Relaxed structures: LaLuCO

One point defect at a time was put into LaLuCO: C vacancy; La vacancy; Lu vacancy. The perfect cell has 28 atoms. Its lattice was held, and the atoms relaxed.

A neutral C vacancy in LaLuCO (R3m), 28-atom cell, relaxed in PBEsol (VASP):
{"group": "R3", "cell": {"a": 9.397, "c": 17.6}, "sites": [["C", "9b", 0.0529, 0.2427, 0.8528], ["C", "9b", 0.142, 0.7192, 0.1851], ["La", "3a", 0, 0, 0.4289], ["La", "9b", 0.0467, 0.2395, 0.0978], ["La", "9b", 0.144, 0.7145, 0.4304], ["Lu", "3a", 0, 0, 0.9263], ["Lu", "9b", 0.0437, 0.2361, 0.5931], ["Lu", "9b", 0.131, 0.7208, 0.9295], ["O", "3a", 0, 0, 0.6678], ["O", "9b", 0.0372, 0.2429, 0.3401], ["O", "9b", 0.1388, 0.709, 0.6687]]}

A neutral La vacancy in LaLuCO (R3m), 28-atom cell, spin-polarized, relaxed in PBEsol (VASP):
{"group": "R3", "cell": {"a": 9.397, "c": 17.6}, "sites": [["C", "3a", 0, 0, 0.7579], ["C", "9b", 0.0466, 0.2375, 0.4209], ["C", "9b", 0.1289, 0.7165, 0.7637], ["La", "9b", 0.0564, 0.2493, 0.667], ["La", "9b", 0.1403, 0.7227, 0.0022], ["Lu", "3a", 0, 0, 0.4982], ["Lu", "9b", 0.0431, 0.2324, 0.1653], ["Lu", "9b", 0.1494, 0.7173, 0.5009], ["O", "3a", 0, 0, 0.2371], ["O", "9b", 0.046, 0.2543, 0.9034], ["O", "9b", 0.1483, 0.7111, 0.2438]]}

A neutral Lu vacancy in LaLuCO (R3m), 28-atom cell, spin-polarized, relaxed in PBEsol (VASP):
{"group": "R3", "cell": {"a": 9.397, "c": 17.6}, "sites": [["C", "3a", 0, 0, 0.329], ["C", "9b", 0.0571, 0.449, 0.6565], ["C", "9b", 0.1376, 0.7074, 0.326], ["La", "3a", 0, 0, 0.5751], ["La", "9b", 0.0542, 0.2347, 0.2342], ["La", "9b", 0.1507, 0.7155, 0.5815], ["Lu", "9b", 0.0491, 0.2351, 0.7382], ["Lu", "9b", 0.1387, 0.7072, 0.072], ["O", "3a", 0, 0, 0.8079], ["O", "9b", 0.0416, 0.2367, 0.4789], ["O", "9b", 0.1041, 0.7219, 0.8183]]}
